Crystal record: Hf3SnC2 (P-3m1)

This crystal was derived from SiSn (P-6m2; itself made from Si by substitution) by replacing 66.7% of the Sn by C in an ordered pattern, then replacing Si by Hf.

Method
The geometry is from r2SCAN (VASP, 520 eV cutoff) under symmetry constraints. Values from PBEsol (ABINIT) and the machine-learned potential PET-OMat-S follow a separate relaxation.

Computing times, on virtual CPUs of a shared Intel Xeon server
Method | k-points | One run
r2SCAN (VASP) | 6×7×7 | not given
r2SCAN (GPAW) | 6×7×7 | 4.1 min on 8 CPUs
PBEsol (ABINIT) | 6×7×7 | not given
PET-OMat-S | n/a | under 1 s on 1 CPU
One run is the wall time to compute the 12-atom cell from scratch, at fixed geometry with those k-points, plus any analysis of its bands, orbitals and charges, which differs between methods.

An atom moved by 0.8 Å as the cell relaxed, so its bonds may not be those that it was built with. A machine-learned potential finds that this structure, once disturbed, distorts and gains at least 411 meV per atom. The formation energy's elemental references include diamond-cubic C. The density of states is a broadened average over interpolated bands, and can be 20% or more from the value at the Fermi level itself.

Properties
Method | Formation energy (eV/atom) | Volume per atom (Å³) | Density of states within 0.4 eV of E_F (states/eV per atom)
r2SCAN | 0.085 | 18.27 | 0.65
PBEsol | 0.161 | 17.95 | 0.73
PET-OMat-S | 0.118 | 18.34 | n/a

It has no band gap in r2SCAN, and the states at the Fermi level are mainly Hf d. Local-orbital PBEsol in the program CP2K has no result, as it relaxes the crystal to another structure.

Experiment
A sample of this composition has been made, with a cell that fits P63/mmc (quoted by Hadi et al., 2018).

Stability
At 0 K, PET-OMat-S finds it unstable, with imaginary vibration at the zone centre (down to 152i cm⁻¹). In r2SCAN it is unstable against its elements.

Structure
data_Hf3SnC2
_symmetry_space_group_name_H-M 'P-3m1'
_symmetry_Int_Tables_number 164
_cell_length_a 6.459
_cell_length_b 6.459
_cell_length_c 6.067
_cell_angle_alpha 90
_cell_angle_beta 90
_cell_angle_gamma 120
loop_
_atom_site_label
_atom_site_fract_x
_atom_site_fract_y
_atom_site_fract_z
Hf1 0.1674 0.3348 0.2904
C1 0 0 0.1175
C2 0.3333 0.6667 0.0994
Sn1 0.6667 0.3333 0.2856